Magnetic moments of TlNiFeF6 (C2/c)

The starting structure is that of TlNiCrF6 (Imma), with Cr replaced by Fe.

VASP relaxed the atoms and the lattice in PBE+U, with PBE PAW potentials (F, Fe_pv, Ni_pv, Tl_d), a 520 eV cutoff, Gaussian smearing of 0.05 eV, U = 5.3 eV on Fe d, U = 6.2 eV on Ni d and 4×4×4 k-points along the computed cell's own vectors. r2SCAN was run once at that geometry, with no U, from the same starting spins. The spins are collinear and spin–orbit coupling is left out, so no moment has an orbital part. An atom's moment is the part within a sphere round it, so the atoms' moments needn't add up to the cell's. In a test, such moments on V to Ni lay typically 0.2 to 0.4 μB from measured ordered moments. In a test, a search of spin orders like the one below ended with antiparallel spins for three in four known antiferromagnets, and with parallel ones for seven in eight ferromagnets.

Computing times, on virtual CPUs of a shared Intel Xeon server
Method | k-points | Work | Runs | Total CPU time
PBE+U (VASP) | 4×4×4 | 1 cell of 18 atoms, relaxed | 12 | 20 h
r2SCAN (VASP) | 4×4×4 | 1 cell of 18 atoms, fixed geometry | 1 | 4.4 h
A total includes any relaxation, mostly from another method's geometry, and further runs for band edges, spin states, other properties or references, whose cells and meshes can differ.

The relaxed crystal lies within 0.1 Å of the higher symmetry Imma. In a test of crystals so near a higher symmetry, about one in twenty had stopped over 1 meV per atom short of its minimum. The PBE+U formation energy is against the pure elements, each relaxed by the same method but with no U on Fe or Ni. It includes the fitted corrections of Wang et al. (2021) that the Materials Project uses: −0.462 eV for each F, −2.256 eV for each Fe and −2.541 eV for each Ni. In a test on known compounds, such values lay typically 0.05 eV per atom from measured enthalpies, and over 0.18 in one case of ten. It doesn't show whether the crystal is stable against other compounds.

The crystal is monoclinic (C2/c). Its 18-atom cell in extended XYZ format, in Å:
18
Lattice="-3.6505 3.7344 5.222 3.6505 -3.7344 5.222 3.6528 3.7366 -5.222" pbc="T T T"
F 0.002 5.603 0.652
F 3.652 1.869 1.8
F 2.238 3.346 3.954
F 1.416 4.126 -1.268
F -2.253 3.335 3.944
F 2.254 0.401 3.944
F 3.651 -1.867 4.57
F 0.001 1.868 3.422
F 1.415 0.391 1.268
F 2.237 -0.39 6.49
F 5.906 0.402 1.278
F 1.398 3.336 1.278
Fe 0.001 3.736 0
Fe 0 0 0
Ni -1.825 1.867 2.611
Ni 1.826 1.868 2.611
Tl 0.001 1.868 6.109
Tl 3.652 1.869 -0.887

Spin moments in μB, in the same order of atoms:
PBE+U: 0.00 0.00 −0.10 0.10 −0.06 0.06 0.00 0.00 −0.10 0.10 −0.06 0.06 4.42 −4.42 1.84 −1.84 0.00 0.00
r2SCAN: 0.00 0.00 −0.13 0.13 −0.07 0.07 0.00 0.00 −0.13 0.13 −0.07 0.07 4.26 −4.26 1.76 −1.76 0.00 0.00

Property | Method and value
Net spin moment of the 18-atom cell | PBE+U gives 0.00 μB, r2SCAN gives 0.00 μB
Formation energy | PBE+U gives −2.450 eV/atom
Volume | PBE+U gives 15.83 Å³ per atom

In PBE+U the state given has antiparallel spins that cancel, and a gap at the computed k-points. Its spins started with sizes of 5 μB on Fe and 1 μB on Ni. The crystal was first relaxed from a start with parallel spins, and two other patterns of signs were then tried at that geometry. The lower lay 32 meV per atom of Fe or Ni below the first state, so it was relaxed in its turn and is the one given. The first had parallel spins, with a net moment of 14.00 μB for this cell. An order that wasn't tried may lie lower. The relaxation kept the symmetry of the atoms and their starting spins. Any distortions of under 0.02 Å were then averaged out. The crystal started in the space group Imma and ended in C2/c. That change may belong to this one state at 0 K, and need not be seen in a sample.